Crystal record: Ag2SrSnCl6 (R3)

This crystal was derived from Ag2PbSnCl6 (R3) by replacing Pb by Sr.

r2SCAN: meta-GGA DFT, gave the structure
HSE06: hybrid DFT, relaxed for itself
PBEsol: plane-wave DFT, relaxed for itself
r2SCAN+SOC: meta-GGA DFT, relaxed for itself

Computing times, on virtual CPUs of a shared AMD EPYC server
Method | k-points | One run
r2SCAN | 4×4×4 | 58 s on 1 CPU
PBEsol | 4×4×4 | 36 s on 1 CPU
r2SCAN+SOC | 4×4×4 | 1.7 min on 2 CPUs
PBE0 | 3×3×3 | 72 s on 2 CPUs
HSE06 | 3×3×3 | 70 s on 2 CPUs
One run is the wall time to compute the 10-atom cell from scratch, at fixed geometry with those k-points, plus any analysis of its bands, orbitals and charges, which differs between methods. Semilocal runs correct the energies, forces and stresses of PBE0 and HSE06 for a coarse k-mesh, and a single run's time leaves them out.

The HSE06 k-mesh is coarse, which can put its gap about 0.05 eV off.

{"space_group": "R3 (No. 146, hexagonal axes)", "abc_angstrom": [7.152, 7.152, 18.768], "angles": [90, 90, 120], "sites": [["Cl", "9b", 0.0248, 0.3147, 0.1014], ["Cl", "9b", 0.0255, 0.6445, 0.2712], ["Ag", "3a", 0, 0, 0.0037], ["Ag", "3a", 0, 0, 0.4972], ["Sn", "3a", 0, 0, 0.7013], ["Sr", "3a", 0, 0, 0.2052]]}

Sr has 6 Cl at 2.91 to 2.92 Å; Ag has 6 Cl at 2.65 to 2.93 Å; Sn has 6 Cl at 2.80 to 2.91 Å.

At 0 K, r2SCAN finds no imaginary vibration at the zone centre.

Property | Method and value
Band gap (eV) | r2SCAN gives 3.40, HSE06 gives 4.28, PBEsol gives 2.68, r2SCAN+SOC gives 3.36
Formation energy (eV/atom) | r2SCAN gives −1.418, HSE06 gives −1.332, PBEsol gives −1.232, r2SCAN+SOC gives −1.413
Volume per atom (Å³) | r2SCAN gives 27.71, HSE06 gives 28.49, PBEsol gives 26.55, r2SCAN+SOC gives 27.72
Mean static permittivity | r2SCAN gives 13.0, PBEsol gives 12.5
Bulk modulus (GPa) | HSE06 gives 22, PBEsol gives 35
Harmonic-mean electron mass (m_e) | r2SCAN gives 1.186, HSE06 gives 1.332, PBEsol gives 1.127, r2SCAN+SOC gives 1.309

In r2SCAN the gap is nearly direct; the valence edge is mainly Ag d and Cl p.